Computed properties of NiCu6Ge (P-6m2)

This crystal was modelled from PdCu6Ge (P-6m2) by replacing Pd by Ni.

Method
r2SCAN: meta-GGA DFT (VASP), gave the structure
HSE06: hybrid DFT (VASP), at the r2SCAN geometry
RPA@r2SCAN: random-phase approximation (VASP), at the r2SCAN geometry

Computing times, on virtual CPUs of a shared Intel Xeon server
Method | k-points | One run
r2SCAN (VASP) | 9×9×10 | 3 min on 4 CPUs
SCAN (VASP) | 9×9×10 | 14 min on 2 CPUs
MS1 (VASP) | 9×9×10 | 3 min on 6 CPUs
HSE06 (VASP) | 8×8×8 | 64 min on 16 CPUs
RPA@r2SCAN (VASP) | n/a | 2.3 h on 16 CPUs
One run is the wall time to compute the 8-atom cell from scratch, at fixed geometry with those k-points, plus any analysis of its bands, orbitals and charges, which differs between methods. HSE06 (VASP) takes its exact exchange from every second k-point along each axis. The RPA's time for a cell covers about twenty starts of its program, on the primitive cell and several k-meshes, which count as one run.

The properties listed below are for a state with no moment on Ni. The RPA's numerical error is about 5 meV per atom in a crystal with a clear gap and 15 in one without, or at times three times that, so it doesn't resolve smaller differences. Its formation energies count from magnetic elements whose own energies can be 0.1 to 0.2 eV per atom off. HSE06 tends to make a metal's bands too wide and its moments too large, so a GGA is often nearer to measurement. The density of states is a broadened average over interpolated bands, and can be 20% or more from the value at the Fermi level itself.

Structure
data_NiCu6Ge
_symmetry_space_group_name_H-M 'P-6m2'
_symmetry_Int_Tables_number 187
_cell_length_a 5.102
_cell_length_b 5.102
_cell_length_c 4.162
_cell_angle_alpha 90
_cell_angle_beta 90
_cell_angle_gamma 120
loop_
_atom_site_label
_atom_site_fract_x
_atom_site_fract_y
_atom_site_fract_z
Cu1 0.169 0.338 0
Cu2 0.5015 0.003 0.5
Ge1 0 0 0.5
Ni1 0.6667 0.3333 0

Properties
Property | Method and value
Formation energy (eV/atom) | r2SCAN gives 0.021, RPA@r2SCAN gives 0.010
Volume per atom (Å³) | r2SCAN gives 11.73
Density of states at E_F (states/eV per atom) | r2SCAN gives 0.34, HSE06 gives 0.24

It has no band gap in r2SCAN, and the states at the Fermi level are mainly Ni d and Cu d. It has none in HSE06 either.

Stability
At 0 K, the machine-learned potential SevenNet-l3i5 finds no imaginary vibration in a supercell of 64 atoms. In r2SCAN it is unstable against its elements.